Relaxed structures: Pt3NiGeSi3

A uniaxial stress strained Pt3NiGeSi3 along [100]. Positive strain is tensile. Indices refer to the conventional cell of the ordered crystal (Pm). The atoms and the rest of the lattice relaxed, so that the only stress is the imposed one.

Pt3NiGeSi3 (Pm), -2% uniaxial strain along [100], relaxed in PBEsol:
{"group": "Pm", "cell": {"a": 5.38, "b": 3.596, "c": 5.937, "beta": 90.09}, "sites": [["Ge", "1a", 0.6657, 0, 0.8992], ["Ni", "1b", 0.4922, 0.5, 0.6879], ["Pt", "1a", 0.0035, 0, 0.1966], ["Pt", "1a", 0.5024, 0, 0.3215], ["Pt", "1b", 0.0045, 0.5, 0.8003], ["Si", "1a", 0.1893, 0, 0.5931], ["Si", "1b", 0.3292, 0.5, 0.0785], ["Si", "1b", 0.8132, 0.5, 0.4229]]}

Pt3NiGeSi3 (Pm), -1% uniaxial strain along [100], relaxed in PBEsol:
{"group": "Pm", "cell": {"a": 5.435, "b": 3.582, "c": 5.92, "beta": 90.08}, "sites": [["Ge", "1a", 0.6667, 0, 0.8995], ["Ni", "1b", 0.492, 0.5, 0.6879], ["Pt", "1a", 0.0031, 0, 0.1971], ["Pt", "1a", 0.5019, 0, 0.3217], ["Pt", "1b", 0.0054, 0.5, 0.8006], ["Si", "1a", 0.1888, 0, 0.5919], ["Si", "1b", 0.3294, 0.5, 0.0778], ["Si", "1b", 0.8127, 0.5, 0.4235]]}

Pt3NiGeSi3 (Pm), +1% uniaxial strain along [100], relaxed in PBEsol:
{"group": "Pm", "cell": {"a": 5.545, "b": 3.551, "c": 5.89, "beta": 90.04}, "sites": [["Ge", "1a", 0.6689, 0, 0.9003], ["Ni", "1b", 0.4913, 0.5, 0.6881], ["Pt", "1a", 0.0025, 0, 0.198], ["Pt", "1a", 0.5011, 0, 0.3221], ["Pt", "1b", 0.0071, 0.5, 0.8009], ["Si", "1a", 0.1882, 0, 0.5894], ["Si", "1b", 0.3295, 0.5, 0.0763], ["Si", "1b", 0.8114, 0.5, 0.4249]]}

Pt3NiGeSi3 (Pm), +2% uniaxial strain along [100], relaxed in PBEsol:
{"group": "Pm", "cell": {"a": 5.599, "b": 3.533, "c": 5.878, "beta": 90.02}, "sites": [["Ge", "1a", 0.6701, 0, 0.9007], ["Ni", "1b", 0.4906, 0.5, 0.6883], ["Pt", "1a", 0.0023, 0, 0.1985], ["Pt", "1a", 0.5008, 0, 0.3224], ["Pt", "1b", 0.008, 0.5, 0.8009], ["Si", "1a", 0.1881, 0, 0.588], ["Si", "1b", 0.3294, 0.5, 0.0756], ["Si", "1b", 0.8107, 0.5, 0.4258]]}

Pt3NiGeSi3 (Pm), +2% uniaxial strain along [100], other dimensions held, relaxed in PBEsol:
{"group": "Pm", "cell": {"a": 5.599, "b": 3.567, "c": 5.904, "beta": 90.06}, "sites": [["Ge", "1a", 0.6707, 0, 0.9003], ["Ni", "1b", 0.4924, 0.5, 0.6887], ["Pt", "1a", 0.0011, 0, 0.1989], ["Pt", "1a", 0.4996, 0, 0.3219], ["Pt", "1b", 0.0091, 0.5, 0.8001], ["Si", "1a", 0.1882, 0, 0.5886], ["Si", "1b", 0.3288, 0.5, 0.0767], ["Si", "1b", 0.8102, 0.5, 0.4248]]}
